Relaxed structures from a DFT study of interstitial P in GaN (P63mc)

They can include metastable forms and reference structures, such as a clean host or a free molecule. Learned potentials proposed many of the starting structures, and made any amorphous part.

A periodic cell (Ga36N36P, charge +1), relaxed in HSE06:
73
Lattice="9.5516 0 0 4.7758 8.2719 0 0 0 10.3689" pbc="T T T"
Ga 3.345 1.834 0.02
Ga 4.822 4.598 0.008
Ga 7.984 4.614 0.005
Ga 11.202 4.683 0.033
Ga 6.321 7.435 0.027
Ga 9.545 7.353 0.013
Ga 6.371 1.865 0.095
Ga 12.723 7.241 0.077
P 9.315 1.022 0.587
N 3.138 1.809 1.966
N 6.327 1.817 2.035
N 11.105 4.546 1.971
N 4.768 4.579 1.956
N 7.949 4.56 1.958
N 6.376 7.326 2.008
N 9.54 7.33 1.966
N 12.679 7.293 2.037
N 9.38 1.744 2.143
Ga 4.739 0.883 2.623
Ga 3.177 3.662 2.582
Ga 6.349 3.662 2.623
Ga 9.507 3.651 2.617
Ga 4.762 6.413 2.617
Ga 7.962 6.405 2.59
Ga 11.093 6.387 2.642
Ga 1.591 0.862 2.677
Ga 7.794 0.816 2.803
N 3.203 3.684 4.518
N 7.981 6.424 4.536
N 1.599 0.918 4.616
N 4.8 0.899 4.562
N 6.366 3.661 4.569
N 9.556 3.655 4.586
N 4.766 6.422 4.565
N 11.141 6.436 4.582
N 7.952 0.901 4.704
Ga 3.236 1.862 5.146
Ga 4.784 4.59 5.202
Ga 7.943 4.603 5.169
Ga 11.176 4.596 5.159
Ga 6.377 7.301 5.158
Ga 9.549 7.344 5.222
Ga 6.356 1.842 5.263
Ga 9.559 1.835 5.253
Ga 12.739 7.321 5.262
N 3.297 1.882 7.062
N 7.922 4.634 7.106
N 11.217 4.638 7.092
N 6.378 7.288 7.086
N 6.418 1.837 7.209
N 4.798 4.591 7.153
N 9.558 7.356 7.174
N 12.762 7.376 7.211
N 9.626 1.873 7.321
Ga 1.795 0.828 7.565
Ga 9.56 3.872 7.622
Ga 4.817 0.922 7.816
Ga 3.216 3.684 7.775
Ga 6.382 3.679 7.807
Ga 4.792 6.42 7.798
Ga 7.96 6.446 7.825
Ga 11.163 6.453 7.804
Ga 7.985 0.922 7.866
N 2.038 0.838 9.446
Ga 10.249 2.219 9.505
N 9.635 3.975 9.553
N 3.203 3.677 9.747
N 4.781 6.411 9.735
N 11.146 6.459 9.745
N 4.887 0.916 9.759
N 6.411 3.667 9.76
N 7.939 6.449 9.767
N 7.888 0.852 9.917

A periodic cell (Ga36N36P, net moment 1 μB), relaxed in HSE06:
73
Lattice="9.5516 0 0 4.7758 8.2719 0 0 0 10.3689" pbc="T T T"
P 9.197 1.645 1.6
N 3.215 1.832 1.888
N 6.224 1.827 1.907
N 4.782 4.595 1.94
N 7.971 4.569 1.938
N 11.158 4.62 1.887
N 12.662 7.232 1.908
N 9.519 7.329 1.934
N 6.354 7.372 1.937
Ga 3.167 3.663 2.548
Ga 4.723 0.897 2.564
Ga 6.36 3.649 2.567
Ga 4.753 6.435 2.567
Ga 7.926 6.411 2.56
Ga 11.104 6.395 2.564
Ga 7.582 0.7 2.667
Ga 1.866 0.822 2.764
Ga 9.608 3.957 2.764
N 10.075 2.133 2.861
N 4.796 0.911 4.513
N 7.921 0.894 4.542
N 3.184 3.673 4.505
N 6.368 3.677 4.516
N 4.78 6.428 4.517
N 7.96 6.431 4.508
N 11.15 6.451 4.513
N 1.73 0.825 4.692
N 9.543 3.837 4.691
Ga 9.604 1.865 4.928
Ga 3.251 1.856 5.203
Ga 6.36 1.851 5.17
Ga 4.773 4.59 5.154
Ga 7.911 4.635 5.21
Ga 11.195 4.641 5.203
Ga 6.381 7.285 5.211
Ga 9.547 7.347 5.161
Ga 12.747 7.336 5.17
N 9.562 1.839 7.034
N 6.352 1.849 7.1
N 3.233 1.863 7.124
N 4.781 4.593 7.113
N 7.92 4.614 7.134
N 11.194 4.619 7.123
N 6.369 7.301 7.135
N 9.544 7.343 7.113
N 12.741 7.327 7.1
Ga 1.63 0.901 7.605
Ga 7.952 0.91 7.634
Ga 9.559 3.711 7.604
Ga 4.789 0.907 7.759
Ga 3.203 3.683 7.774
Ga 6.36 3.674 7.77
Ga 4.774 6.421 7.77
Ga 7.961 6.429 7.796
Ga 11.144 6.445 7.759
N 1.678 0.894 9.554
N 7.929 0.898 9.579
N 9.577 3.758 9.552
N 4.792 0.906 9.697
N 3.202 3.683 9.722
N 6.379 3.673 9.722
N 4.781 6.44 9.722
N 7.957 6.428 9.74
N 11.144 6.449 9.697
Ga 9.614 1.869 9.839
Ga 3.201 1.83 10.308
Ga 6.38 1.826 10.322
Ga 7.993 4.569 10.334
Ga 11.148 4.608 10.307
Ga 9.552 7.35 10.346
Ga 6.365 7.388 10.333
Ga 12.735 7.365 10.322
Ga 4.791 4.601 10.365

A periodic cell (Ga36N36P, charge -1), relaxed in HSE06:
73
Lattice="9.5516 0 0 4.7758 8.2719 0 0 0 10.3689" pbc="T T T"
Ga 8.024 4.521 0.002
Ga 4.799 4.594 0.002
P 9.096 1.84 1.591
N 3.206 1.825 1.881
N 6.198 1.811 1.917
N 4.774 4.585 1.944
N 11.144 4.625 1.879
N 12.654 7.216 1.909
N 9.513 7.336 1.937
N 6.332 7.385 1.933
N 7.94 4.648 1.964
Ga 3.145 3.654 2.54
Ga 7.625 0.702 2.633
Ga 4.709 0.894 2.573
Ga 6.377 3.64 2.554
Ga 4.749 6.431 2.56
Ga 11.092 6.395 2.563
Ga 7.907 6.451 2.576
Ga 1.81 0.841 2.737
Ga 9.581 3.948 2.754
N 10.106 2.156 2.895
N 4.796 0.909 4.522
N 7.922 0.886 4.531
N 3.179 3.671 4.502
N 6.366 3.674 4.513
N 4.78 6.423 4.515
N 7.956 6.442 4.524
N 11.147 6.453 4.514
N 1.74 0.812 4.698
N 9.527 3.861 4.704
Ga 9.613 1.872 4.881
Ga 4.771 4.583 5.148
Ga 3.246 1.849 5.199
Ga 6.369 1.847 5.159
Ga 7.901 4.643 5.213
Ga 11.187 4.64 5.197
Ga 6.378 7.287 5.219
Ga 9.545 7.347 5.169
Ga 12.747 7.338 5.163
N 9.568 1.832 7.011
N 6.358 1.847 7.093
N 3.241 1.861 7.123
N 4.785 4.588 7.111
N 7.919 4.61 7.138
N 11.203 4.618 7.117
N 6.371 7.292 7.144
N 9.547 7.339 7.121
N 12.745 7.323 7.095
Ga 1.631 0.9 7.596
Ga 7.964 0.913 7.629
Ga 9.564 3.696 7.597
Ga 4.798 0.906 7.762
Ga 3.207 3.68 7.774
Ga 6.366 3.669 7.776
Ga 4.775 6.416 7.772
Ga 7.964 6.418 7.812
Ga 11.15 6.441 7.763
N 1.707 0.875 9.537
N 9.599 3.737 9.526
N 7.93 0.887 9.559
N 4.808 0.902 9.697
N 3.211 3.678 9.72
N 6.386 3.667 9.725
N 4.786 6.432 9.722
N 11.153 6.446 9.699
N 7.966 6.406 9.751
Ga 9.639 1.824 9.894
Ga 3.213 1.821 10.307
Ga 6.405 1.823 10.34
Ga 11.146 4.599 10.301
Ga 9.555 7.343 10.349
Ga 6.373 7.38 10.338
Ga 12.748 7.374 10.331

A periodic cell (Ga36N36P, charge -3), relaxed in HSE06:
73
Lattice="9.5516 0 0 4.7758 8.2719 0 0 0 10.3689" pbc="T T T"
Ga 6.346 1.799 0.02
Ga 4.755 4.559 0.034
Ga 6.352 7.329 0.028
Ga 9.55 7.332 0.01
Ga 3.074 1.812 0.106
Ga 11.065 4.471 0.116
N 10.388 2.277 1.52
P 8.945 0.255 1.809
N 12.778 7.013 1.803
N 6.249 1.907 1.939
N 7.997 4.629 1.887
N 3.302 1.786 2.031
N 4.798 4.558 1.972
N 11.15 4.656 2.045
N 6.586 7.234 1.956
N 9.647 7.358 1.964
Ga 1.608 0.874 2.559
Ga 4.829 0.901 2.624
Ga 9.499 3.542 2.619
Ga 3.155 3.644 2.579
Ga 6.411 3.717 2.582
Ga 4.915 6.37 2.594
Ga 8.115 6.386 2.586
Ga 11.193 6.433 2.621
Ga 7.913 1.705 2.975
N 1.59 0.925 4.549
N 4.787 6.431 4.547
N 4.769 0.913 4.586
N 3.2 3.68 4.558
N 6.348 3.711 4.578
N 9.62 3.737 4.65
N 8.001 6.425 4.555
N 11.166 6.46 4.58
N 7.875 0.938 4.81
Ga 6.389 7.353 5.141
Ga 3.172 1.844 5.174
Ga 9.545 1.868 5.179
Ga 4.766 4.602 5.202
Ga 7.981 4.583 5.184
Ga 11.186 4.624 5.206
Ga 9.573 7.356 5.212
Ga 12.746 7.362 5.19
Ga 6.292 1.881 5.274
N 3.171 1.834 7.13
N 9.55 1.82 7.135
N 7.932 4.584 7.135
N 6.368 7.318 7.089
N 6.288 1.859 7.187
N 4.748 4.572 7.154
N 11.158 4.581 7.156
N 9.548 7.347 7.156
N 12.73 7.302 7.15
Ga 1.589 0.884 7.739
Ga 7.914 0.908 7.694
Ga 4.73 0.91 7.838
Ga 3.163 3.653 7.831
Ga 6.346 3.679 7.812
Ga 9.543 3.665 7.752
Ga 4.785 6.409 7.763
Ga 7.953 6.42 7.778
Ga 11.127 6.397 7.802
N 1.613 0.829 9.632
N 7.854 0.872 9.595
N 6.347 3.658 9.743
N 9.499 3.651 9.652
N 11.092 6.348 9.723
N 4.796 6.366 9.688
N 7.959 6.423 9.703
N 4.719 0.904 9.765
N 3.155 3.642 9.776
Ga 12.714 7.272 10.245
Ga 9.534 1.729 10.312
Ga 7.962 4.583 10.34

A periodic cell (Ga36N36P, charge -2, net moment 1 μB), relaxed in HSE06:
73
Lattice="9.5516 0 0 4.7758 8.2719 0 0 0 10.3689" pbc="T T T"
Ga 6.365 1.81 0.009
Ga 4.766 4.58 0.023
Ga 6.364 7.334 0.028
Ga 9.56 7.331 0.004
Ga 3.141 1.806 0.062
Ga 11.102 4.54 0.055
N 10.194 2.194 1.69
P 8.955 0.23 1.831
N 12.767 6.989 1.788
N 6.22 1.918 1.939
N 8 4.575 1.933
N 3.26 1.795 1.996
N 4.793 4.569 1.966
N 11.164 4.649 1.995
N 6.59 7.221 1.954
N 9.638 7.35 1.958
Ga 1.621 0.845 2.587
Ga 4.789 0.899 2.611
Ga 3.166 3.646 2.567
Ga 6.373 3.723 2.59
Ga 9.58 3.659 2.613
Ga 4.905 6.382 2.604
Ga 8.111 6.373 2.595
Ga 11.192 6.432 2.605
Ga 7.822 1.598 2.958
N 3.188 3.672 4.545
N 1.595 0.91 4.561
N 4.763 0.912 4.575
N 6.344 3.705 4.573
N 9.582 3.698 4.594
N 4.784 6.428 4.555
N 7.999 6.415 4.558
N 11.159 6.447 4.566
N 7.873 0.963 4.8
Ga 3.17 1.839 5.181
Ga 9.56 1.847 5.199
Ga 4.754 4.601 5.2
Ga 7.967 4.58 5.192
Ga 11.167 4.605 5.189
Ga 6.391 7.34 5.158
Ga 9.567 7.353 5.204
Ga 12.743 7.363 5.18
Ga 6.273 1.887 5.287
N 3.173 1.833 7.136
N 9.558 1.824 7.142
N 7.942 4.578 7.14
N 11.148 4.577 7.136
N 6.375 7.324 7.104
N 9.547 7.349 7.148
N 12.732 7.317 7.138
N 6.293 1.863 7.192
N 4.753 4.576 7.15
Ga 7.921 0.917 7.702
Ga 1.593 0.888 7.758
Ga 4.738 0.908 7.825
Ga 3.168 3.658 7.812
Ga 6.348 3.685 7.817
Ga 9.547 3.665 7.771
Ga 4.786 6.417 7.756
Ga 7.959 6.417 7.783
Ga 11.132 6.406 7.774
N 7.886 0.901 9.607
N 1.626 0.86 9.669
N 9.533 3.657 9.682
N 4.806 6.385 9.681
N 7.97 6.415 9.717
N 11.11 6.377 9.696
N 4.749 0.902 9.756
N 3.169 3.65 9.764
N 6.361 3.668 9.752
Ga 12.733 7.297 10.242
Ga 9.558 1.753 10.338
Ga 7.975 4.575 10.359

A periodic cell (Ga36N36P, charge +5), relaxed in DD-RSH-CAM:
73
Lattice="9.5516 0 0 4.7758 8.2719 0 0 0 10.3689" pbc="T T T"
Ga 4.8 4.579 0.009
Ga 11.24 4.597 0.039
Ga 3.203 1.865 0.078
Ga 7.963 4.629 0.104
Ga 6.378 7.315 0.067
Ga 9.575 7.339 0.058
Ga 12.794 7.31 0.056
P 9.625 1.802 0.18
Ga 6.259 1.82 0.266
N 9.622 1.834 1.842
N 4.824 4.561 1.94
N 3.224 1.826 1.997
N 7.985 4.594 2.006
N 11.18 4.575 1.95
N 6.408 7.344 1.982
N 9.573 7.349 1.991
N 12.776 7.337 2.002
N 6.395 1.829 2.138
Ga 1.684 0.879 2.623
Ga 7.979 0.869 2.633
Ga 3.224 3.661 2.619
Ga 9.592 3.727 2.595
Ga 4.838 6.4 2.583
Ga 7.995 6.442 2.65
Ga 11.147 6.417 2.583
Ga 4.769 0.881 2.683
Ga 6.396 3.707 2.661
N 9.575 3.693 4.541
N 4.857 6.402 4.518
N 11.124 6.402 4.519
N 1.619 0.922 4.566
N 4.784 0.919 4.628
N 3.212 3.662 4.566
N 6.402 3.714 4.606
N 7.987 6.455 4.6
N 7.997 0.891 4.695
Ga 12.766 7.143 5.042
Ga 6.322 1.901 5.099
Ga 9.649 1.899 5.107
Ga 3.199 1.84 5.247
Ga 4.779 4.6 5.173
Ga 7.994 4.631 5.188
Ga 11.189 4.594 5.159
Ga 9.579 7.349 5.234
Ga 6.395 7.356 5.221
Ga 7.974 0.728 6.803
N 12.754 7.199 7.036
N 4.728 4.635 7.126
N 11.205 4.618 7.14
N 3.175 1.821 7.225
N 6.473 1.867 7.249
N 9.479 1.872 7.202
N 7.992 4.606 7.195
N 6.368 7.39 7.201
N 9.589 7.373 7.189
Ga 9.662 3.775 7.634
Ga 6.285 3.838 7.665
Ga 1.558 0.938 7.837
Ga 4.794 0.914 7.85
Ga 3.201 3.664 7.799
Ga 11.159 6.448 7.804
Ga 4.793 6.452 7.798
Ga 7.986 6.486 7.814
Ga 7.907 2.313 8.686
N 6.516 3.553 9.681
N 3.223 3.658 9.743
N 4.816 6.413 9.746
N 4.792 0.916 9.804
N 9.514 3.361 9.841
N 7.986 6.428 9.766
N 11.181 6.433 9.758
N 1.407 1.029 9.9
N 8.197 1.048 10.062

A periodic cell (Ga36N36P, charge +4, net moment 1 μB), relaxed in DD-RSH-CAM:
73
Lattice="9.5516 0 0 4.7758 8.2719 0 0 0 10.3689" pbc="T T T"
Ga 4.788 4.59 0.017
Ga 6.377 7.314 0.049
Ga 9.579 7.334 0.049
Ga 3.194 1.869 0.062
Ga 7.97 4.612 0.1
Ga 11.232 4.586 0.055
Ga 12.792 7.32 0.068
P 9.645 1.826 0.204
Ga 6.208 1.849 0.292
N 9.642 1.822 1.87
N 3.236 1.835 1.985
N 4.814 4.572 1.957
N 7.985 4.593 2.007
N 11.197 4.591 1.974
N 6.409 7.335 1.966
N 9.581 7.349 1.984
N 12.775 7.338 2.016
N 6.391 1.833 2.149
Ga 1.705 0.869 2.605
Ga 7.986 0.874 2.635
Ga 3.224 3.667 2.635
Ga 9.604 3.731 2.584
Ga 4.835 6.405 2.595
Ga 7.999 6.443 2.633
Ga 11.153 6.419 2.603
Ga 4.767 0.878 2.684
Ga 6.39 3.715 2.664
N 1.658 0.901 4.526
N 9.575 3.691 4.516
N 4.85 6.406 4.531
N 11.127 6.399 4.541
N 4.782 0.912 4.616
N 3.204 3.664 4.584
N 6.392 3.712 4.599
N 7.991 6.463 4.572
N 8.001 0.892 4.685
Ga 6.321 1.893 5.104
Ga 9.69 1.884 5.062
Ga 12.762 7.163 5.067
Ga 3.205 1.836 5.243
Ga 4.777 4.6 5.188
Ga 7.993 4.638 5.156
Ga 11.167 4.585 5.189
Ga 9.578 7.347 5.234
Ga 6.401 7.353 5.214
Ga 8.022 0.775 6.827
N 9.612 1.819 7.036
N 4.727 4.625 7.14
N 7.97 4.674 7.113
N 12.744 7.223 7.055
N 3.194 1.822 7.219
N 6.425 1.848 7.191
N 11.137 4.581 7.174
N 6.373 7.378 7.195
N 9.587 7.371 7.186
Ga 9.555 3.686 7.639
Ga 6.32 3.833 7.649
Ga 1.583 0.929 7.798
Ga 4.801 0.912 7.829
Ga 3.177 3.666 7.802
Ga 11.148 6.427 7.804
Ga 4.788 6.451 7.795
Ga 7.988 6.483 7.797
Ga 7.825 2.296 8.753
N 6.449 3.589 9.729
N 3.221 3.664 9.747
N 4.806 6.425 9.747
N 4.787 0.913 9.796
N 7.989 6.418 9.759
N 11.186 6.435 9.764
N 1.411 1.031 9.9
N 9.602 3.398 9.964
N 8.212 1.055 10.121

A periodic cell (Ga36N36P, charge +3), relaxed in DD-RSH-CAM:
73
Lattice="9.5516 0 0 4.7758 8.2719 0 0 0 10.3689" pbc="T T T"
P 7.999 2.753 1.383
N 4.782 4.595 1.949
N 11.192 4.595 1.949
N 6.386 7.334 1.949
N 12.763 7.314 1.948
N 3.208 1.83 1.95
N 6.597 1.942 1.987
N 9.38 1.95 2.016
N 7.995 4.343 2.023
N 9.582 7.333 1.951
Ga 1.663 0.878 2.613
Ga 4.747 0.873 2.617
Ga 3.211 3.673 2.603
Ga 4.792 6.415 2.605
Ga 11.18 6.416 2.604
Ga 7.985 6.476 2.616
Ga 7.983 0.695 2.812
Ga 6.21 3.766 2.813
Ga 9.768 3.773 2.825
N 1.615 0.913 4.529
N 4.813 0.913 4.529
N 3.215 3.669 4.541
N 4.804 6.423 4.543
N 7.99 6.414 4.531
N 11.177 6.423 4.542
N 7.989 0.886 4.663
N 6.377 3.677 4.664
N 9.605 3.679 4.673
Ga 3.213 1.842 5.188
Ga 6.378 1.816 5.235
Ga 9.6 1.816 5.235
Ga 4.761 4.611 5.241
Ga 7.988 4.606 5.236
Ga 11.221 4.612 5.243
Ga 6.386 7.336 5.187
Ga 9.594 7.335 5.188
Ga 12.766 7.292 5.24
N 3.209 1.827 7.13
N 6.39 7.336 7.129
N 9.581 7.335 7.129
N 6.378 1.814 7.162
N 9.589 1.814 7.165
N 4.772 4.597 7.153
N 7.983 4.595 7.165
N 11.199 4.598 7.153
N 12.761 7.305 7.152
Ga 7.983 0.869 7.703
Ga 6.361 3.677 7.703
Ga 9.609 3.68 7.699
Ga 1.642 0.891 7.752
Ga 4.779 0.891 7.754
Ga 3.21 3.66 7.795
Ga 4.804 6.421 7.793
Ga 7.986 6.447 7.752
Ga 11.168 6.421 7.795
N 9.635 3.696 9.648
N 7.987 0.848 9.65
N 1.636 0.899 9.729
N 4.789 0.898 9.731
N 3.215 3.662 9.747
N 6.345 3.692 9.651
N 4.81 6.425 9.746
N 7.989 6.44 9.729
N 11.171 6.425 9.748
Ga 6.393 1.823 10.111
Ga 9.579 1.826 10.09
Ga 7.989 4.583 10.087
Ga 4.793 4.592 10.344
Ga 11.187 4.591 10.344
Ga 12.766 7.327 10.343
Ga 3.213 1.836 10.352
Ga 6.389 7.336 10.351
Ga 9.589 7.336 10.352

A periodic cell (Ga36N36P, charge +2, net moment 1 μB), relaxed in DD-RSH-CAM:
73
Lattice="9.5516 0 0 4.7758 8.2719 0 0 0 10.3689" pbc="T T T"
Ga 3.329 1.832 0.015
Ga 4.815 4.605 0.011
Ga 7.985 4.591 0.011
Ga 11.193 4.646 0.031
Ga 9.561 7.349 0.017
Ga 6.329 1.884 0.108
Ga 12.722 7.218 0.076
P 9.236 1.063 0.644
N 3.129 1.82 1.963
N 6.306 1.831 2.045
N 4.762 4.593 1.958
N 7.941 4.569 1.962
N 11.101 4.552 1.973
N 9.539 7.338 1.967
N 12.686 7.321 2.032
N 6.359 7.351 1.97
N 9.341 1.76 2.131
Ga 4.725 0.891 2.626
Ga 3.175 3.672 2.587
Ga 6.338 3.676 2.632
Ga 9.502 3.691 2.635
Ga 4.76 6.421 2.618
Ga 7.957 6.418 2.581
Ga 11.094 6.394 2.638
Ga 1.605 0.871 2.671
Ga 7.747 0.829 2.833
N 3.203 3.689 4.523
N 7.981 6.428 4.527
N 1.598 0.919 4.609
N 4.802 0.905 4.564
N 6.366 3.668 4.577
N 9.558 3.658 4.594
N 4.768 6.429 4.563
N 11.148 6.441 4.579
N 7.953 0.908 4.719
Ga 3.239 1.868 5.143
Ga 9.566 1.837 5.24
Ga 4.783 4.596 5.203
Ga 7.942 4.607 5.168
Ga 11.179 4.602 5.162
Ga 6.379 7.299 5.15
Ga 9.553 7.348 5.213
Ga 6.35 1.853 5.267
Ga 12.742 7.32 5.261
N 3.306 1.879 7.062
N 7.931 4.623 7.108
N 11.214 4.636 7.101
N 6.394 7.267 7.08
N 6.424 1.843 7.219
N 4.8 4.596 7.158
N 9.569 7.356 7.169
N 12.77 7.373 7.22
N 9.65 1.86 7.347
Ga 1.837 0.794 7.545
Ga 9.563 3.873 7.627
Ga 4.826 0.92 7.813
Ga 7.984 0.919 7.824
Ga 3.221 3.685 7.772
Ga 6.382 3.685 7.81
Ga 4.803 6.421 7.797
Ga 7.983 6.431 7.805
Ga 11.168 6.451 7.798
Ga 10.229 2.129 9.397
N 2.016 0.814 9.453
N 9.631 3.873 9.589
N 3.206 3.674 9.744
N 4.798 6.442 9.748
N 11.157 6.443 9.748
N 4.876 0.91 9.759
N 6.403 3.674 9.764
N 7.978 6.417 9.752
N 7.908 0.909 9.976
Ga 6.394 7.384 10.363

A periodic cell (Ga36N36P, charge +1), relaxed in DD-RSH-CAM:
73
Lattice="9.5516 0 0 4.7758 8.2719 0 0 0 10.3689" pbc="T T T"
Ga 3.343 1.831 0.019
Ga 4.821 4.597 0.006
Ga 7.984 4.615 0.003
Ga 11.2 4.686 0.032
Ga 6.319 7.434 0.027
Ga 9.546 7.353 0.013
Ga 6.373 1.864 0.095
Ga 12.727 7.245 0.078
P 9.31 1.029 0.594
N 3.138 1.808 1.967
N 6.326 1.817 2.036
N 11.104 4.545 1.971
N 4.767 4.578 1.955
N 7.95 4.559 1.957
N 6.376 7.325 2.009
N 9.54 7.329 1.967
N 12.68 7.293 2.039
N 9.38 1.739 2.149
Ga 4.74 0.882 2.622
Ga 9.506 3.649 2.617
Ga 3.176 3.661 2.581
Ga 6.349 3.662 2.622
Ga 4.762 6.412 2.617
Ga 7.962 6.404 2.589
Ga 11.094 6.387 2.642
Ga 1.592 0.861 2.679
Ga 7.793 0.816 2.806
N 3.203 3.684 4.518
N 7.981 6.424 4.536
N 1.6 0.918 4.619
N 4.8 0.899 4.563
N 6.366 3.661 4.568
N 9.556 3.654 4.587
N 4.766 6.421 4.566
N 11.141 6.435 4.583
N 7.951 0.901 4.706
Ga 3.236 1.862 5.146
Ga 4.784 4.589 5.201
Ga 7.942 4.603 5.168
Ga 11.176 4.596 5.158
Ga 6.377 7.3 5.158
Ga 9.549 7.343 5.222
Ga 6.355 1.842 5.263
Ga 9.558 1.834 5.253
Ga 12.739 7.32 5.262
N 3.297 1.881 7.062
N 7.921 4.636 7.105
N 11.217 4.639 7.091
N 6.378 7.287 7.086
N 6.418 1.837 7.21
N 4.798 4.591 7.152
N 9.558 7.355 7.175
N 12.763 7.375 7.211
N 9.628 1.875 7.323
Ga 1.796 0.827 7.563
Ga 9.559 3.874 7.619
Ga 4.816 0.922 7.817
Ga 3.216 3.684 7.772
Ga 6.383 3.679 7.806
Ga 4.792 6.419 7.797
Ga 7.96 6.447 7.825
Ga 11.164 6.453 7.805
Ga 7.985 0.922 7.865
N 2.035 0.839 9.445
Ga 10.249 2.221 9.496
N 9.636 3.977 9.549
N 3.199 3.675 9.747
N 4.781 6.41 9.735
N 11.15 6.462 9.747
N 4.888 0.917 9.76
N 6.411 3.667 9.76
N 7.938 6.45 9.769
N 7.892 0.854 9.919

A periodic cell (Ga36N36P, net moment 1 μB), relaxed in DD-RSH-CAM:
73
Lattice="9.5516 0 0 4.7758 8.2719 0 0 0 10.3689" pbc="T T T"
P 9.202 1.647 1.601
N 3.212 1.83 1.889
N 6.225 1.826 1.908
N 4.78 4.594 1.941
N 7.971 4.57 1.939
N 11.155 4.618 1.888
N 12.661 7.232 1.909
N 9.52 7.329 1.935
N 6.354 7.371 1.938
Ga 3.164 3.661 2.547
Ga 4.723 0.899 2.562
Ga 6.359 3.65 2.566
Ga 4.753 6.434 2.567
Ga 7.927 6.411 2.559
Ga 11.105 6.393 2.562
Ga 7.58 0.699 2.67
Ga 1.863 0.822 2.765
Ga 9.607 3.954 2.765
N 10.071 2.131 2.865
N 4.796 0.911 4.513
N 7.921 0.894 4.546
N 3.184 3.673 4.506
N 6.368 3.677 4.517
N 4.78 6.429 4.518
N 7.96 6.431 4.508
N 11.15 6.451 4.513
N 1.729 0.827 4.694
N 9.544 3.836 4.693
Ga 9.604 1.865 4.928
Ga 3.252 1.855 5.203
Ga 6.36 1.852 5.171
Ga 4.773 4.59 5.153
Ga 7.912 4.636 5.209
Ga 11.195 4.641 5.203
Ga 6.381 7.286 5.21
Ga 9.547 7.347 5.16
Ga 12.747 7.335 5.171
N 9.562 1.839 7.038
N 6.351 1.85 7.101
N 3.234 1.863 7.123
N 4.781 4.593 7.114
N 7.92 4.615 7.133
N 11.195 4.619 7.123
N 6.369 7.3 7.135
N 9.544 7.343 7.114
N 12.741 7.326 7.101
Ga 1.633 0.899 7.601
Ga 7.95 0.909 7.633
Ga 9.559 3.714 7.601
Ga 4.79 0.907 7.759
Ga 3.204 3.683 7.773
Ga 6.36 3.675 7.769
Ga 4.774 6.421 7.77
Ga 7.962 6.429 7.795
Ga 11.144 6.445 7.76
N 9.577 3.76 9.549
N 1.68 0.894 9.551
N 7.93 0.899 9.578
N 4.792 0.907 9.698
N 3.202 3.683 9.722
N 6.379 3.673 9.723
N 4.781 6.44 9.723
N 7.957 6.428 9.741
N 11.145 6.449 9.699
Ga 9.614 1.87 9.826
Ga 3.2 1.83 10.307
Ga 6.38 1.826 10.322
Ga 7.993 4.569 10.333
Ga 11.147 4.608 10.306
Ga 9.553 7.35 10.345
Ga 6.365 7.389 10.333
Ga 12.735 7.366 10.322
Ga 4.791 4.601 10.365

A periodic cell (Ga36N36P, charge -1), relaxed in DD-RSH-CAM:
73
Lattice="9.5516 0 0 4.7758 8.2719 0 0 0 10.3689" pbc="T T T"
Ga 8.024 4.522 0
Ga 4.799 4.594 0.002
P 9.107 1.836 1.593
N 3.204 1.822 1.882
N 6.199 1.81 1.918
N 4.772 4.583 1.945
N 11.141 4.625 1.88
N 12.653 7.216 1.911
N 9.513 7.336 1.939
N 6.334 7.383 1.934
N 7.941 4.646 1.965
Ga 3.142 3.652 2.539
Ga 7.619 0.699 2.64
Ga 4.709 0.895 2.571
Ga 6.376 3.64 2.554
Ga 4.749 6.43 2.559
Ga 7.908 6.448 2.575
Ga 11.093 6.394 2.562
Ga 1.806 0.841 2.736
Ga 9.581 3.945 2.757
N 10.105 2.156 2.9
N 4.795 0.909 4.522
N 7.922 0.887 4.537
N 3.18 3.671 4.503
N 6.366 3.674 4.513
N 4.78 6.423 4.516
N 7.956 6.442 4.524
N 11.147 6.453 4.514
N 1.739 0.814 4.699
N 9.529 3.86 4.706
Ga 9.613 1.873 4.881
Ga 4.771 4.583 5.147
Ga 3.246 1.849 5.199
Ga 6.367 1.847 5.16
Ga 7.903 4.643 5.212
Ga 11.187 4.64 5.198
Ga 6.378 7.289 5.218
Ga 9.544 7.347 5.169
Ga 12.747 7.337 5.164
N 9.568 1.833 7.011
N 6.357 1.847 7.093
N 3.242 1.862 7.122
N 4.785 4.589 7.112
N 7.919 4.611 7.137
N 11.204 4.619 7.117
N 6.372 7.292 7.142
N 9.547 7.339 7.122
N 12.746 7.323 7.096
Ga 1.633 0.899 7.592
Ga 7.963 0.913 7.628
Ga 9.565 3.699 7.593
Ga 4.798 0.906 7.762
Ga 3.207 3.68 7.773
Ga 6.366 3.67 7.776
Ga 4.775 6.417 7.771
Ga 7.963 6.418 7.811
Ga 11.15 6.442 7.763
N 1.707 0.876 9.533
N 9.6 3.741 9.521
N 7.93 0.888 9.558
N 4.808 0.902 9.698
N 3.211 3.678 9.721
N 6.386 3.667 9.726
N 4.786 6.433 9.723
N 11.154 6.447 9.7
N 7.966 6.407 9.752
Ga 9.639 1.827 9.877
Ga 3.213 1.821 10.306
Ga 6.404 1.824 10.34
Ga 11.146 4.6 10.3
Ga 9.555 7.343 10.349
Ga 6.372 7.382 10.337
Ga 12.748 7.375 10.332
